LaPbAlHfO6 (F-43m)

This crystal was modelled from LaPbAlTiO6 (F-43m) by replacing Ti by Hf.

Method
Structure relaxed by r2SCAN in our DFT code. Also run on that structure: the hybrid HSE03 (our DFT code). Relaxed separately: PBE (VASP).

Computing times, on virtual CPUs of a shared Intel Xeon (Granite Rapids) server
Method | k-points | One run
r2SCAN (our DFT code) | 7×7×7 | 1.9 min on 1 CPU
r2SCAN (GPAW) | 7×7×7 | not given
PBE (VASP) | 7×7×7 | not given
LAK (VASP) | 7×7×7 | not given
HSE03 (our DFT code) | 4×4×4 | 3 min on 2 CPUs
One run is the wall time to compute the 10-atom cell from scratch, at fixed geometry with those k-points, plus any analysis of its bands, orbitals and charges, which differs between methods.

A machine-learned potential finds that this structure, once disturbed, distorts and gains at least 26 meV per atom. Spin-orbit coupling is left out of the properties listed below, though the crystal holds Pb.

Structure
The crystal is cubic (F-43m). Its primitive cell in POSCAR format:
LaPbAlHfO6
1.0
0 3.952 3.952
3.952 0 3.952
3.952 3.952 0
O Al Hf La Pb
6 1 1 1 1
Direct
0.9901 0.9901 0.5099
0.5099 0.5099 0.9901
0.9901 0.5099 0.5099
0.5099 0.9901 0.9901
0.5099 0.9901 0.5099
0.9901 0.5099 0.9901
0.75 0.75 0.75
0.25 0.25 0.25
0.5 0.5 0.5
0 0 0

Hf has 6 O at 2.05 Å; Al has 6 O at 1.90 Å.

Properties
Band gap (eV): r2SCAN gives 3.66, HSE03 gives 4.50, PBE gives 3.16
Formation energy (eV/atom): r2SCAN gives −3.114, PBE gives −2.880
Volume per atom (Å³): r2SCAN gives 12.34, PBE gives 12.57
Harmonic-mean electron mass (m_e): r2SCAN gives 0.845, PBE gives 0.851
Harmonic-mean hole mass (m_e): r2SCAN gives 0.89, PBE gives 0.91

In r2SCAN the gap is indirect; the valence edge is mainly O p and Pb s; the conduction edge is mainly La f. In GPAW, r2SCAN gives a harmonic-mean electron mass of 0.749 m_e.

Stability
At 0 K, the machine-learned potential MACE-MPA-0 finds it unstable, with imaginary vibration at the zone centre (down to 175i cm⁻¹).